Relaxed structures: GeSiO4

Biaxial strain was applied to GeSiO4 in the (010) plane. Positive strain is tensile. Indices refer to the conventional cell of the ordered crystal (C2). The atoms and the rest of the lattice relaxed, so that the only stress is the imposed one.

GeSiO4 (C2), +1% biaxial strain in the (010) plane, relaxed in PBE (Quantum ESPRESSO):
{"group": "C2", "cell": {"a": 9.086, "b": 5.085, "c": 8.576, "beta": 91.03}, "sites": [["Ge", "4c", 0.1646, 0.4783, 0.0661], ["O", "2a", 0, 0.3251, 0], ["O", "2b", 0, 0.4512, 0.5], ["O", "4c", 0.1566, 0.6075, 0.2555], ["O", "4c", 0.1953, 0.7382, 0.934], ["O", "4c", 0.2303, 0.7665, 0.5391], ["Si", "4c", 0.1639, 0.5214, 0.4391]]}

GeSiO4 (C2), +2% biaxial strain in the (010) plane, relaxed in PBE (Quantum ESPRESSO):
{"group": "C2", "cell": {"a": 9.176, "b": 5.078, "c": 8.66, "beta": 91.03}, "sites": [["Ge", "4c", 0.1639, 0.4838, 0.0668], ["O", "2a", 0, 0.3345, 0], ["O", "2b", 0, 0.4572, 0.5], ["O", "4c", 0.1567, 0.6019, 0.2572], ["O", "4c", 0.1951, 0.7479, 0.9389], ["O", "4c", 0.2361, 0.7547, 0.5389], ["Si", "4c", 0.1636, 0.5158, 0.4393]]}

GeSiO4 (C2), +3% biaxial strain in the (010) plane, relaxed in PBE (Quantum ESPRESSO):
{"group": "C2", "cell": {"a": 9.266, "b": 5.078, "c": 8.745, "beta": 91.03}, "sites": [["Ge", "4c", 0.1634, 0.4867, 0.0672], ["O", "2a", 0, 0.3418, 0], ["O", "2b", 0, 0.4711, 0.5], ["O", "4c", 0.1572, 0.5949, 0.2581], ["O", "4c", 0.1954, 0.7543, 0.9433], ["O", "4c", 0.2434, 0.7447, 0.5369], ["Si", "4c", 0.1635, 0.5129, 0.4392]]}

GeSiO4 (C2), +3% biaxial strain in the (010) plane, other dimensions held, relaxed in PBE (Quantum ESPRESSO):
{"group": "C2", "cell": {"a": 9.266, "b": 5.093, "c": 8.745, "beta": 91.03}, "sites": [["Ge", "4c", 0.1636, 0.4859, 0.0671], ["O", "2a", 0, 0.3419, 0], ["O", "2b", 0, 0.4769, 0.5], ["O", "4c", 0.158, 0.5943, 0.2579], ["O", "4c", 0.1958, 0.7528, 0.9432], ["O", "4c", 0.2455, 0.7439, 0.5361], ["Si", "4c", 0.1637, 0.5138, 0.4392]]}
